Relaxed structures: Hg2Mo2O7

In Hg2Mo2O7, one Hg atom in 8 (site 2 of 2) was replaced by K, Ag or Cd. All runs used one cell of 44 atoms, in which the atoms and the lattice relaxed.

Hg2Mo2O7 (P-1), relaxed in HSE06:
{"group": "P-1", "cell": {"a": 7.083, "b": 7.28, "c": 8.343, "alpha": 115.7, "beta": 92.17, "gamma": 111.63}, "sites": [["Hg", "2i", 0.1397, 0.2946, 0.6233], ["Hg", "2i", 0.3298, 0.1953, 0.3677], ["Mo", "2i", 0.1946, 0.4974, 0.1217], ["Mo", "2i", 0.3114, 0.9973, 0.8701], ["O", "2i", 0.0073, 0.6362, 0.158], ["O", "2i", 0.105, 0.7763, 0.8666], ["O", "2i", 0.2274, 0.2289, 0.9935], ["O", "2i", 0.2596, 0.9558, 0.6539], ["O", "2i", 0.2889, 0.5675, 0.3398], ["O", "2i", 0.3947, 0.6797, 0.0804], ["O", "2i", 0.4759, 0.1109, 0.1507]]}

Hg2Mo2O7 (P-1), relaxed in PBEsol:
{"group": "P-1", "cell": {"a": 7.094, "b": 7.184, "c": 8.178, "alpha": 63.99, "beta": 66.43, "gamma": 66.32}, "sites": [["Hg", "2i", 0.1285, 0.3313, 0.3792], ["Hg", "2i", 0.3264, 0.1741, 0.6295], ["Mo", "2i", 0.1957, 0.6261, 0.8762], ["Mo", "2i", 0.312, 0.8702, 0.1346], ["O", "2i", 0.0275, 0.5043, 0.837], ["O", "2i", 0.0962, 0.1001, 0.1478], ["O", "2i", 0.2146, 0.777, 0.0072], ["O", "2i", 0.2568, 0.6892, 0.3591], ["O", "2i", 0.3122, 0.7622, 0.6477], ["O", "2i", 0.4011, 0.3915, 0.9334], ["O", "2i", 0.4765, 0.0423, 0.8454]]}

K substituting for Hg (site 2 of 2) in Hg2Mo2O7 (P-1), 1 in 8, spin-polarized, relaxed in HSE06:
44
Lattice="-4.4024 6.8892 0.3174 0.4456 -4.0535 7.1128 9.8395 6.6759 0.1742" pbc="T T T"
O 8.575 8.515 0.393
O 1.471 8.657 0.444
O 1.255 0.788 0.502
O 3.964 7.615 0.777
Mo 0.043 2.92 0.97
Mo 4.931 6.231 1.013
O 1.896 3.477 1.079
Mo -2.202 6.293 1.112
O 6.391 4.237 1.226
O -0.804 4.397 1.171
Mo 2.816 9.645 1.315
O 6.637 7.038 1.405
O -0.504 7.1 1.448
O 4.652 10.233 1.449
O 0.127 2.267 2.571
O 4.54 5.728 2.593
O -2.643 5.856 2.694
Hg 8.014 6.694 2.944
O 2.747 8.952 2.872
Hg 6.011 9.926 3.013
Hg 2.656 2.488 3.12
Hg 0.775 6.75 3.09
K 5.769 3.837 4.091
Hg -0.1 -0.467 4.573
Hg -2.064 2.937 4.653
O 2.984 0.547 4.79
O 8.449 3.623 4.943
Hg 2.512 6.419 4.925
O 1.456 3.708 4.989
O 5.843 7.247 4.955
O 1.204 -0.822 6.146
O -0.728 2.53 6.227
O 6.442 2.33 6.262
Mo 3.099 -0.18 6.357
O 6.591 5.129 6.387
O -0.448 5.258 6.386
O 3.931 6.032 6.428
Mo 8.074 3.087 6.527
Mo 5.784 6.633 6.541
Mo 0.974 3.288 6.58
O 1.892 1.897 6.892
O 4.422 0.854 7.148
O 4.691 8.614 7.083
O -2.706 0.947 7.212

K substituting for Hg (site 2 of 2) in Hg2Mo2O7 (P-1), 1 in 8, spin-polarized, relaxed in PBEsol:
44
Lattice="-4.2524 6.6048 0.2049 0.4694 -3.968 6.9279 9.9734 6.6939 0.2837" pbc="T T T"
O 1.226 0.831 0.436
O 1.632 8.471 0.445
O 8.714 8.48 0.5
O 4.102 7.538 0.696
Mo 0.123 2.777 0.963
Mo -2.049 6.045 1.013
O 1.995 3.373 1.097
Mo 5.064 6.131 1.05
O -0.698 4.306 1.169
O 6.427 4.319 1.324
Mo 3.03 9.41 1.294
O -0.4 6.959 1.374
O 6.722 7.016 1.457
O 4.859 10.063 1.461
O 0.225 2.144 2.591
O -2.555 5.662 2.613
O 4.542 5.713 2.638
O 2.989 8.725 2.876
Hg 2.859 2.344 3
Hg 0.896 6.681 3.038
Hg 8.141 6.664 2.969
Hg 6.231 9.752 3.009
K 5.764 3.857 4.09
Hg -0.022 -0.43 4.416
Hg -1.88 2.75 4.428
O 3.071 0.543 4.579
O 1.718 3.625 4.764
O 8.643 3.677 4.79
Hg 2.712 6.382 4.792
O 6.099 7.091 4.753
O 1.305 -0.79 5.972
O -0.498 2.327 5.961
O 6.636 2.289 6.1
O -0.204 4.98 6.138
Mo 3.19 -0.132 6.21
O 4.175 5.93 6.241
Mo 1.152 3.207 6.349
O 6.827 4.987 6.29
Mo 8.211 3.173 6.392
Mo 6.03 6.545 6.39
O 2.097 1.799 6.717
O -2.524 0.78 6.914
O 5.035 8.428 6.896
O 4.578 0.851 6.968

K substituting for Hg (site 2 of 2) in Hg2Mo2O7 (P-1), 1 in 8, spin-polarized, relaxed in r2SCAN:
44
Lattice="-4.3017 6.6806 0.1873 0.4953 -4.0202 6.9708 9.9204 6.6622 0.2579" pbc="T T T"
O 1.226 0.814 0.403
O 1.533 8.564 0.404
O 8.636 8.498 0.477
O 4.011 7.513 0.648
Mo 0.098 2.827 0.981
Mo -2.111 6.122 1.008
Mo 4.989 6.137 1.023
O 1.971 3.397 1.076
O -0.713 4.346 1.238
Mo 2.945 9.465 1.276
O 6.433 4.301 1.369
O -0.461 7.018 1.368
O 6.637 7.027 1.439
O 4.791 10.068 1.429
O 0.211 2.14 2.577
O 4.473 5.697 2.604
O -2.634 5.755 2.599
O 2.904 8.736 2.834
Hg 8.07 6.603 2.944
Hg 2.931 2.403 2.95
Hg 0.872 6.607 2.991
Hg 6.179 9.761 2.982
K 5.753 3.826 4.09
Hg -0.065 -0.448 4.454
Hg -1.896 2.815 4.458
O 3.064 0.541 4.611
O 1.708 3.586 4.786
O 8.639 3.584 4.822
Hg 2.659 6.332 4.781
O 6.02 7.098 4.78
O 1.281 -0.801 6.006
O -0.503 2.308 5.984
O 6.623 2.227 6.12
O -0.297 4.988 6.068
Mo 3.186 -0.194 6.198
O 6.772 4.964 6.258
O 4.116 5.913 6.26
Mo 8.201 3.095 6.421
Mo 1.14 3.184 6.366
Mo 5.98 6.509 6.397
O 2.095 1.812 6.786
O -2.517 0.766 6.957
O 4.592 0.754 6.979
O 4.968 8.44 6.95

Ag substituting for Hg (site 2 of 2) in Hg2Mo2O7 (P-1), 1 in 8, spin-polarized, relaxed in HSE06:
44
Lattice="-4.3499 6.825 0.1773 0.4934 -4.1313 7.1339 9.7707 6.6383 0.1429" pbc="T T T"
O 3.682 5.159 0.204
O 6.404 11.881 0.333
O 6.141 4.196 0.67
O -0.916 4.303 0.663
Mo 0.004 2.877 0.926
O 1.401 0.942 1
Mo 4.953 6.204 1.129
Mo -2.096 6.278 1.109
Mo 2.696 9.612 1.145
O 1.743 3.644 1.16
O -0.289 6.909 1.27
O 6.749 6.851 1.331
O 4.06 7.661 1.29
O 4.413 10.346 1.433
O -0.353 2.484 2.538
Hg 3.1 3.043 2.708
O 4.79 5.466 2.662
O -2.257 5.663 2.685
O 2.215 9.214 2.747
Hg 1.119 6.485 2.778
Hg 8.121 6.498 2.859
Hg 5.753 9.901 2.999
Ag 5.063 2.298 4.378
Hg 0.132 -0.552 4.48
Hg -2.236 2.91 4.645
Hg 2.862 6.085 4.616
O 3.612 0.405 4.752
O 8.167 3.649 4.8
O 1.242 3.729 4.772
O 6.247 6.919 4.911
O 1.505 -1.002 6.003
O -0.846 2.583 6.186
O 4.143 5.719 6.247
Mo 3.195 -0.195 6.312
O 6.203 2.429 6.282
O 1.787 1.66 6.353
Mo 7.961 3.037 6.375
Mo 0.964 3.158 6.354
Mo 5.864 6.483 6.506
O 4.502 8.392 6.519
O -0.19 5.224 6.644
O 6.804 5.076 6.765
O -0.505 -2.517 7.134
O 2.206 4.199 7.316

Ag substituting for Hg (site 2 of 2) in Hg2Mo2O7 (P-1), 1 in 8, spin-polarized, relaxed in PBEsol:
44
Lattice="-4.2392 6.5431 0.0371 0.4652 -4.1134 7.0194 9.8897 6.5989 0.0871" pbc="T T T"
O 3.682 5.171 0.208
O 6.544 11.717 0.182
O -0.901 4.178 0.471
O 6.136 4.198 0.51
Mo 0.053 2.759 0.871
Mo -1.969 6.035 0.995
Mo 2.861 9.363 0.981
O 1.446 1.042 1.069
O 1.735 3.688 1.148
Mo 5.095 6.108 1.05
O -0.155 6.673 1.14
O 6.906 6.74 1.217
O 4.238 7.626 1.251
O 4.519 10.259 1.277
O -0.4 2.46 2.499
Hg 1.338 6.123 2.521
Hg 3.181 2.906 2.624
O -2.113 5.402 2.587
O 4.974 5.369 2.608
O 2.327 9.073 2.611
Hg 8.299 6.408 2.73
Hg 5.867 9.697 2.801
Ag 5.134 2.014 4.169
Hg 3.081 5.741 4.349
Hg 0.202 -0.612 4.381
Hg -2.22 2.724 4.458
O 1.273 3.601 4.525
O 3.769 0.312 4.646
O 8.217 3.652 4.576
O 6.46 6.628 4.645
O 1.602 -1.177 5.854
O -0.8 2.401 5.962
O 4.333 5.388 6.003
O 1.811 1.441 6.061
O 6.239 2.374 6.06
Mo 1.014 2.996 6.12
O 4.646 8.023 6.111
Mo 3.219 -0.23 6.218
Mo 8.007 2.998 6.156
Mo 6 6.291 6.261
O -0.013 4.913 6.548
O 6.985 4.901 6.661
O -0.452 -2.645 6.964
O 2.375 3.903 7.077

Ag substituting for Hg (site 2 of 2) in Hg2Mo2O7 (P-1), 1 in 8, spin-polarized, relaxed in r2SCAN:
44
Lattice="-4.2864 6.6092 0.0238 0.5014 -4.1493 7.0503 9.8371 6.56 0.0854" pbc="T T T"
O 3.622 5.214 0.177
O 6.421 11.774 0.175
O 6.093 4.128 0.447
O -0.954 4.168 0.388
Mo 0.013 2.795 0.855
Mo -2.015 6.094 0.998
Mo 2.769 9.392 0.963
O 1.683 3.708 1.127
Mo 5.041 6.102 1.065
O -0.181 6.685 1.119
O 1.473 1.029 1.174
O 6.873 6.684 1.211
O 4.215 7.616 1.349
O 4.417 10.276 1.278
O -0.46 2.517 2.474
Hg 3.085 2.903 2.625
O 4.94 5.288 2.581
O -2.112 5.385 2.556
Hg 1.295 6.224 2.568
O 2.198 9.102 2.572
Hg 8.297 6.354 2.712
Hg 5.777 9.638 2.8
Ag 5.015 2.203 4.277
Hg 0.244 -0.596 4.387
Hg 3.043 5.832 4.394
Hg -2.272 2.742 4.492
O 3.797 0.226 4.647
O 1.218 3.639 4.552
O 8.163 3.635 4.625
O 6.476 6.558 4.682
O 1.647 -1.231 5.861
O 1.779 1.415 5.98
O -0.827 2.43 5.999
O 4.338 5.339 6.008
O 4.564 8.005 6.034
O 6.221 2.353 6.115
Mo 1.01 2.969 6.123
Mo 3.255 -0.283 6.22
Mo 8.011 2.918 6.179
Mo 5.99 6.24 6.289
O -0.017 4.962 6.606
O 6.983 4.892 6.755
O -0.377 -2.725 6.991
O 2.394 3.841 7.079

Cd substituting for Hg (site 2 of 2) in Hg2Mo2O7 (P-1), 1 in 8, relaxed in HSE06:
44
Lattice="-4.3789 6.9043 0.1804 0.502 -4.1731 7.1018 9.7321 6.6487 0.1246" pbc="T T T"
O 3.599 5.206 0.312
O 6.278 11.966 0.387
O -0.991 4.314 0.591
O 6.086 4.155 0.672
Mo -0.039 2.924 0.893
O 1.421 0.927 1.064
Mo -2.127 6.34 1.117
Mo 4.927 6.266 1.103
Mo 2.63 9.662 1.139
O 1.637 3.689 1.177
O -0.28 6.909 1.228
O 6.77 6.871 1.206
O 4.064 7.738 1.261
O 4.327 10.422 1.434
O -0.494 2.475 2.465
O 4.91 5.625 2.678
O -2.2 5.705 2.695
Hg 1.134 6.445 2.712
O 2.151 9.209 2.731
Hg 3.055 3.122 2.804
Hg 8.121 6.51 2.76
Hg 5.664 9.975 3.001
Hg 0.174 -0.548 4.399
Cd 4.993 2.428 4.408
Hg 2.874 6.065 4.547
Hg -2.292 2.935 4.657
O 8.001 3.66 4.712
O 3.819 0.313 4.834
O 0.99 3.855 4.776
O 6.294 6.933 4.916
O 1.541 -1.004 5.929
O 1.782 1.702 6.155
O 6.131 2.402 6.196
O -0.917 2.574 6.196
O 4.127 5.742 6.209
Mo 3.211 -0.249 6.342
Mo 7.959 3.025 6.292
Mo 0.914 3.166 6.326
O 4.438 8.455 6.344
Mo 5.845 6.488 6.488
O 6.776 5.086 6.774
O -0.257 5.245 6.805
O -0.436 -2.566 6.978
O 2.205 4.196 7.238

Cd substituting for Hg (site 2 of 2) in Hg2Mo2O7 (P-1), 1 in 8, relaxed in PBEsol:
44
Lattice="-4.2538 6.5703 0.0627 0.4675 -4.1014 6.997 9.8877 6.6027 0.1039" pbc="T T T"
O 3.668 5.172 0.258
O 6.496 11.74 0.263
O -0.955 4.161 0.464
O 6.127 4.165 0.553
Mo 0.048 2.785 0.865
Mo -1.985 6.06 1.013
Mo 2.85 9.352 1.005
O 1.458 1.039 1.073
Mo 5.097 6.106 1.066
O -0.141 6.643 1.129
O 1.672 3.714 1.155
O 6.927 6.723 1.182
O 4.256 7.634 1.237
O 4.494 10.266 1.308
O -0.446 2.418 2.468
O -2.078 5.432 2.614
Hg 1.313 6.171 2.567
O 2.33 8.981 2.623
Hg 3.103 3.033 2.727
O 5.038 5.437 2.653
Hg 8.311 6.393 2.71
Hg 5.854 9.733 2.832
Hg 0.229 -0.6 4.339
Cd 5.04 2.342 4.304
Hg 3.072 5.81 4.374
Hg -2.23 2.746 4.468
O 8.146 3.664 4.548
O 1.092 3.714 4.551
O 3.894 0.232 4.681
O 6.508 6.677 4.683
O 1.618 -1.153 5.826
O 1.844 1.493 5.931
O -0.829 2.397 5.981
O 6.23 2.386 6.044
O 4.347 5.414 6.003
Mo 0.995 3.013 6.118
Mo 8.052 3.019 6.144
O 4.637 8.059 6.075
Mo 3.241 -0.242 6.223
Mo 6.011 6.315 6.284
O -0.059 4.923 6.677
O 6.992 4.924 6.676
O -0.418 -2.643 6.874
O 2.385 3.925 7.031

Cd substituting for Hg (site 2 of 2) in Hg2Mo2O7 (P-1), 1 in 8, relaxed in r2SCAN:
44
Lattice="-4.3013 6.6455 0.0517 0.4985 -4.1436 7.0259 9.8343 6.5721 0.0939" pbc="T T T"
O 3.594 5.225 0.259
O 6.371 11.808 0.254
O -1.005 4.165 0.388
O 6.076 4.108 0.484
Mo 0 2.823 0.845
Mo -2.036 6.131 1.016
Mo 2.753 9.405 0.985
O 1.616 3.736 1.141
Mo 5.042 6.126 1.072
O -0.173 6.67 1.105
O 1.479 1.028 1.166
O 6.898 6.692 1.156
O 4.235 7.65 1.33
O 4.387 10.308 1.302
O -0.514 2.471 2.439
O -2.08 5.437 2.587
O 5.034 5.39 2.624
Hg 1.292 6.211 2.56
O 2.208 9.046 2.593
Hg 3.042 2.978 2.738
Hg 8.299 6.362 2.685
Hg 5.757 9.701 2.825
Hg 0.261 -0.572 4.347
Cd 4.99 2.355 4.339
Hg 3.04 5.868 4.387
Hg -2.285 2.776 4.498
O 8.075 3.655 4.587
O 1.031 3.758 4.59
O 3.935 0.186 4.725
O 6.511 6.627 4.717
O 1.659 -1.196 5.831
O 1.797 1.479 5.858
O -0.867 2.43 6.015
O 4.335 5.383 6.006
O 4.544 8.061 5.984
O 6.193 2.36 6.079
Mo 8.038 2.943 6.15
Mo 0.98 2.994 6.124
Mo 3.266 -0.293 6.253
Mo 5.989 6.278 6.306
O -0.075 4.982 6.744
O 6.971 4.921 6.757
O -0.359 -2.714 6.888
O 2.391 3.874 7.041
